Trigonal AuInSe2 from first principles

The starting structure is that of CdSe (F-43m), with Cd replaced by equal parts of Au and In in one ordered arrangement.

Method
We optimised the atoms and lattice with plane-wave PBEsol in GPAW, keeping the symmetry. For comparison we relaxed it with the machine-learned potential PET-OMAD-S.

Computing times, on virtual CPUs of a shared server
Method | k-points | One run
PBEsol (GPAW) | 10×10×10 | 4.2 min on 2 CPUs
PET-OMAD-S | n/a | under 1 s on 1 CPU
One run is the wall time to compute the 4-atom cell from scratch, at fixed geometry with those k-points, plus any analysis of its bands, orbitals and charges, which differs between methods.

The density of states is a broadened average over interpolated bands, and can be 20% or more from the value at the Fermi level itself. The Fermi velocity is from interpolated bands, which at times puts it 10 to 20% too low.

Structure
The crystal is trigonal (R3m). Its primitive cell in POSCAR format:
AuInSe2
1.0
4.3101 0 0
-2.155 -3.7326 0
0 2.4884 -6.814
Se In Au
2 1 1
Direct
0.3753 0.7506 0.1258
0.8648 0.7295 0.5942
0.9909 0.9818 0.9728
0.5191 0.0381 0.5572

Properties
Property | PBEsol | PET-OMAD-S
Formation energy (eV/atom) | −0.234 | −0.221
Volume per atom (Å³) | 27.41 | 27.24
Bulk modulus (GPa) | n/a | 50
Density of states at E_F (states/eV per atom) | 0.21 | n/a
Mean Fermi velocity (10⁵ m/s) | 3.4 | n/a

It has no band gap in PBEsol.

Stability
At 0 K, PET-OMAD-S finds no imaginary vibration in a supercell of 16 atoms.